Relaxed structures: Hf2ZrTiN4

In Hf2ZrTiN4, every Ti atom was replaced by V, Cr, Nb or Mo. Each began in the structure of Hf2ZrTiN4, and the atoms and the lattice relaxed within its symmetry.

Hf2ZrVN4 (Pmm2), held on the lattice of Hf2ZrTiN4, relaxed in PBE (VASP):
{"group": "Pmm2", "cell": {"a": 3.185, "b": 4.493, "c": 6.354}, "sites": [["Hf", "1a", 0, 0, 0.0059], ["Hf", "1d", 0.5, 0.5, 0.7411], ["N", "1b", 0, 0.5, 0.5109], ["N", "1b", 0, 0.5, 0.9948], ["N", "1c", 0.5, 0, 0.2517], ["N", "1c", 0.5, 0, 0.7527], ["V", "1a", 0, 0, 0.4797], ["Zr", "1d", 0.5, 0.5, 0.2632]]}
